Relaxed structures: ZrOSe

Films of ZrOSe with (100) faces were cut to different thicknesses. Each has the bulk's composition, and bare surfaces. Indices refer to the conventional cell of the ordered crystal (P4/nmm). The in-plane lattice was held at the bulk's, and all atoms relaxed.

The (100) surface of ZrOSe (P4/nmm), 3.6 Å film, relaxed in r2SCAN (VASP):
6
Lattice="3.6749 0 0 0 6.6758 0 0 0 14.8246" pbc="T T F"
Se 1.837 3.782 5.862
O 0 0.659 6.766
Zr 1.837 1.488 7.395
Zr 0 5.188 7.43
O 1.837 6.017 8.058
Se 0 2.894 8.962

The (100) surface of ZrOSe (P4/nmm), 3.6 Å film, relaxed in PBEsol (VASP):
6
Lattice="3.6494 0 0 0 6.59 0 0 0 14.8246" pbc="T T F"
Se 1.825 3.728 5.863
O 0 0.651 6.756
Zr 1.825 1.47 7.396
Zr 0 5.12 7.429
O 1.825 5.939 8.069
Se 0 2.862 8.961

The (100) surface of ZrOSe (P4/nmm), 5.5 Å film, relaxed in r2SCAN (VASP):
9
Lattice="3.6749 0 0 0 6.6758 0 0 0 16.6493" pbc="T T F"
O 0 0.642 5.873
Se 1.837 4.126 6.408
Zr 1.837 1.109 6.589
Se 0 2.273 8.325
Zr 0 4.936 8.325
O 1.837 6.489 8.325
Zr 1.837 1.109 10.06
Se 1.837 4.126 10.241
O 0 0.642 10.776

The (100) surface of ZrOSe (P4/nmm), 5.5 Å film, relaxed in PBEsol (VASP):
9
Lattice="3.6494 0 0 0 6.59 0 0 0 16.6493" pbc="T T F"
O 0 0.625 5.874
Se 1.825 4.06 6.435
Zr 1.825 1.095 6.597
Se 0 2.256 8.325
Zr 0 4.908 8.325
O 1.825 6.4 8.325
Zr 1.825 1.095 10.052
Se 1.825 4.06 10.214
O 0 0.625 10.776

The (100) surface of ZrOSe (P4/nmm), 7.3 Å film, relaxed in r2SCAN (VASP):
12
Lattice="3.6749 0 0 0 6.6758 0 0 0 18.4739" pbc="T T F"
O 0 0.888 5.909
Se 1.837 4.278 6.377
Zr 1.837 1.372 6.617
Zr 0 5.283 8.232
O 1.837 6.667 8.183
Se 0 2.471 8.446
Se 1.837 4.205 10.028
Zr 1.837 1.393 10.242
O 0 0.008 10.29
Zr 0 5.304 11.857
Se 0 2.398 12.097
O 1.837 5.788 12.564

The (100) surface of ZrOSe (P4/nmm), 7.3 Å film, relaxed in PBEsol (VASP):
12
Lattice="3.6494 0 0 0 6.59 0 0 0 18.4739" pbc="T T F"
O 0 0.888 5.911
Se 1.825 4.239 6.425
Zr 1.825 1.367 6.628
O 1.825 0.015 8.22
Zr 0 5.239 8.275
Se 0 2.465 8.44
Se 1.825 4.125 10.034
Zr 1.825 1.351 10.199
O 0 6.575 10.254
Zr 0 5.223 11.846
Se 0 2.351 12.049
O 1.825 5.702 12.563

The (100) surface of ZrOSe (P4/nmm), 9.1 Å film, relaxed in r2SCAN (VASP):
15
Lattice="3.6749 0 0 0 6.6758 0 0 0 20.2986" pbc="T T F"
O 0 0.852 5.843
Se 1.837 4.177 6.415
Zr 1.837 1.292 6.579
O 1.837 6.538 8.158
Zr 0 5.127 8.288
Se 0 2.323 8.439
Zr 1.837 0.99 10.149
Se 1.837 4.071 10.149
O 0 6.478 10.149
Se 0 2.323 11.86
Zr 0 5.127 12.011
O 1.837 6.538 12.14
Zr 1.837 1.292 13.72
Se 1.837 4.177 13.884
O 0 0.852 14.456

The (100) surface of ZrOSe (P4/nmm), 9.1 Å film, relaxed in PBEsol (VASP):
15
Lattice="3.6494 0 0 0 6.59 0 0 0 20.2986" pbc="T T F"
O 0 0.833 5.852
Se 1.825 4.116 6.458
Zr 1.825 1.265 6.598
O 1.825 6.454 8.182
Zr 0 5.075 8.316
Se 0 2.306 8.443
Zr 1.825 1.011 10.149
Se 1.825 3.983 10.149
O 0 6.393 10.149
Se 0 2.306 11.855
Zr 0 5.075 11.982
O 1.825 6.454 12.117
Zr 1.825 1.265 13.701
Se 1.825 4.116 13.84
O 0 0.833 14.447
